Computed properties of Ta2MnRu (P4/mmm)

The starting structure is a calculated one from the Alexandria database (agm003192780).

Structure relaxed by PBEsol in the program Quantum ESPRESSO. Also run on that structure: the hybrid HSE06 (VASP) and r2SCAN (VASP). Relaxed separately: the machine-learned potential MACE-MPA-0.

Computing times, on virtual CPUs of a shared Intel Xeon server
Method | k-points | One run
PBEsol (Quantum ESPRESSO) | 12×12×6 | 4 min on 8 CPUs
r2SCAN (VASP) | 12×12×6 | not given
HSE06 (VASP) | 12×12×6 | not given
MACE-MPA-0 | n/a | under 1 s on 1 CPU
One run is the wall time to compute the 4-atom cell from scratch, at fixed geometry with those k-points, plus any analysis of its bands, orbitals and charges, which differs between methods. HSE06 (VASP) takes its exact exchange from every second k-point along each axis.

The formation energy's elemental references include antiferromagnetic fcc Mn. The Fermi velocity is from interpolated bands, which at times puts it 10 to 20% too low. HSE06 tends to make a metal's bands too wide and its moments too large, so a GGA is often nearer to measurement. The density of states is a broadened average over interpolated bands, and can be 20% or more from the value at the Fermi level itself. The spins were started parallel, and another order may lie lower.

The crystal is tetragonal (P4/mmm). Its primitive cell in extended XYZ format, in Å:
4
Lattice="3.0581 0 0 0 3.0581 0 0 0 6.2533" pbc="T T T"
Mn 1.529 1.529 0
Ru 1.529 1.529 3.127
Ta 0 0 1.482
Ta 0 0 4.772

At 0 K, MACE-MPA-0 finds no imaginary vibration in a supercell of 16 atoms.

Formation energy (eV/atom): PBEsol gives −0.299, MACE-MPA-0 gives −0.322
Spin moment per atom (μB): PBEsol gives 0.01, HSE06 gives 0.00, r2SCAN gives 0.00
Volume per atom (Å³): PBEsol gives 14.62, MACE-MPA-0 gives 15.04
Bulk modulus (GPa): MACE-MPA-0 gives 241
Density of states at E_F (states/eV per atom): PBEsol gives 0.90, HSE06 gives 0.26, r2SCAN gives 0.58
Mean Fermi velocity (10⁵ m/s): PBEsol gives 3.0, r2SCAN gives 3.6

It has no band gap in PBEsol, and the states at the Fermi level are mainly Mn d, Ta d and Ru d. It has none in HSE06 either.